Monoclinic CrFe2S4 from first principles

This crystal was modelled from V3S4 (C2/m) by replacing 66.7% of the V by Fe in an ordered pattern, then replacing V by Cr.

Method
VASP relaxed the cell in r2SCAN, with PBE PAW potentials (S, Cr, Fe), a 500 eV cutoff, Gaussian smearing of 0.1 eV. That geometry also served for BEEF-vdW (VASP). A copy was also relaxed with PBEsol (VASP) and the machine-learned potential MACE-MPA-0.

Computing times, on virtual CPUs of a shared Intel Xeon server
Method | k-points | One run
r2SCAN (VASP) | 13×8×13 | not given
r2SCAN (GPAW) | 13×8×13 | 56 min on 8 CPUs
PBEsol (VASP) | 13×8×13 | not given
BEEF-vdW (VASP) | 13×8×13 | not given
MACE-MPA-0 | n/a | under 1 s on 1 CPU
PBEsol+DMFT (w2dynamics) | 10×6×10 | not given
One run is the wall time to compute the 7-atom cell from scratch, at fixed geometry with those k-points, plus any analysis of its bands, orbitals and charges, which differs between methods. DMFT's k-points and times are for primitive cells, which can have fewer atoms, and one run covers its bands and all the iterations of its loop.

r2SCAN tends to overstate a metal's moments. The formation energy's elemental references include the S8 molecule. BEEF-vdW is a GGA with nonlocal correlation for dispersion forces, fitted with surface chemistry in mind. The density of states is a broadened average over interpolated bands, and can be 20% or more from the value at the Fermi level itself. The spins were started parallel, and another order may lie lower. A review of the runs doubts the density of states and spin moment per atom from BEEF-vdW (VASP), as the result may owe much to the strain of another method's geometry.

Structure
The crystal is monoclinic (Cm). Its primitive cell in extended XYZ format, in Å:
7
Lattice="0 3.4951 0 -2.7728 0 5.3632 6.3166 -1.7476 -0.2519" pbc="T T T"
S 0.251 0 2.356
S 3.188 1.748 2.805
S 4.56 0 -0.062
S -1.001 1.748 5.121
Fe 0.133 0 0.018
Fe 2.485 0 1.339
Cr 1.015 1.748 3.756

Stability
At 0 K, MACE-MPA-0 finds no imaginary vibration in a supercell of 14 atoms.

Properties
Formation energy (eV/atom): r2SCAN gives −0.615, PBEsol gives −0.642, MACE-MPA-0 gives −0.473
Spin moment per atom (μB): r2SCAN gives 1.43, PBEsol gives 0.13, BEEF-vdW gives 1.13
Volume per atom (Å³): r2SCAN gives 16.57, PBEsol gives 12.91, MACE-MPA-0 gives 14.20
Bulk modulus (GPa): MACE-MPA-0 gives 66
Density of states at E_F (states/eV per atom): r2SCAN gives 0.40, PBEsol gives 0.63, BEEF-vdW gives 0.97

It has no band gap in r2SCAN, and the states at the Fermi level are mainly Fe d and S p. Dynamical mean-field theory (PBEsol+DMFT in w2dynamics; U = 4.5 eV and J = 0.7 eV on Cr d; U = 6.6 eV and J = 0.82 eV on Fe d; a static U of 3 eV on S p) describes the paramagnet at 600 K. Such results depend on U and J, and some true Mott insulators stay metals. The paramagnet is a bad metal, in which d electrons of Fe and Cr scatter too strongly to form quasiparticles, so it has no mass enhancement. It has unscreened d moments of up to 3.0 μB.